TiCo2PtAl2 (Amm2)

This crystal was derived from TiCo2NiAl2 (Amm2; itself made from CoAl by substitution) by replacing Ni by Pt.

Structure relaxed by r2SCAN in the program VASP. Relaxed separately: PBEsol (VASP) and the machine-learned potential PET-OMat-S.

Computing times, on virtual CPUs of a shared Intel Xeon server
Method | k-points | One run
r2SCAN (VASP) | 12×9×9 | not given
r2SCAN (GPAW) | 12×9×9 | 15 min on 8 CPUs
PBEsol (VASP) | 12×9×9 | not given
MS-B86bl (VASP) | 12×9×9 | not given
PET-OMat-S | n/a | under 1 s on 1 CPU
PBEsol+DMFT (w2dynamics) | 12×8×8 | not given
One run is the wall time to compute the 6-atom cell from scratch, at fixed geometry with those k-points, plus any analysis of its bands, orbitals and charges, which differs between methods. DMFT's k-points and times are for primitive cells, which can have fewer atoms, and one run covers its bands and all the iterations of its loop.

r2SCAN tends to overstate a metal's moments. The density of states is a broadened average over interpolated bands, and can be 20% or more from the value at the Fermi level itself. Bulk TiCo2PtAl2 was computed with parallel spins. At its relaxed geometry under PBEsol, one antiparallel start ends within 15 meV per magnetic atom, so the true order is left open. That test may not hold for r2SCAN, which finds much larger moments.

The crystal is orthorhombic, Amm2 (No. 38), with a = 3.010 Å, b = 4.179 Å, c = 12.531 Å. Its sites are Al 2a (0, 0, 0.0004), 2a (0, 0, 0.3266); Ti 2a (0, 0, 0.6753); Co 2b (1/2, 0, 0.8339), 2b (1/2, 0, 0.1647); Pt 2b (1/2, 0, 0.4991).

Property | r2SCAN | PBEsol | PET-OMat-S
Formation energy (eV/atom) | −0.727 | −0.691 | −0.681
Spin moment per atom (μB) | 0.31 | 0.13 | n/a
Volume per atom (Å³) | 13.14 | 12.83 | 13.34
Bulk modulus (GPa) | n/a | n/a | 162
Density of states at E_F (states/eV per atom) | 0.32 | 0.60 | n/a

It has no band gap in r2SCAN, and the states at the Fermi level are mainly Ti d and Co d. Local-orbital LDA in the program SIESTA disagrees on the density of states at E_F, giving 0.81 states/eV per atom. The force field EAM disagrees on the volume per atom, giving 14.37 Å³. Dynamical mean-field theory (PBEsol+DMFT in w2dynamics; U = 7.3 eV and J = 0.88 eV on Co d; U = 3.7 eV and J = 0.57 eV on Ti d) describes the paramagnet at 600 K. Such results depend on U and J. The paramagnet is a Fermi liquid. It has a mass enhancement of 1.7 and no large unscreened d moment.

At 0 K, PET-OMat-S finds no imaginary vibration in a supercell of 12 atoms.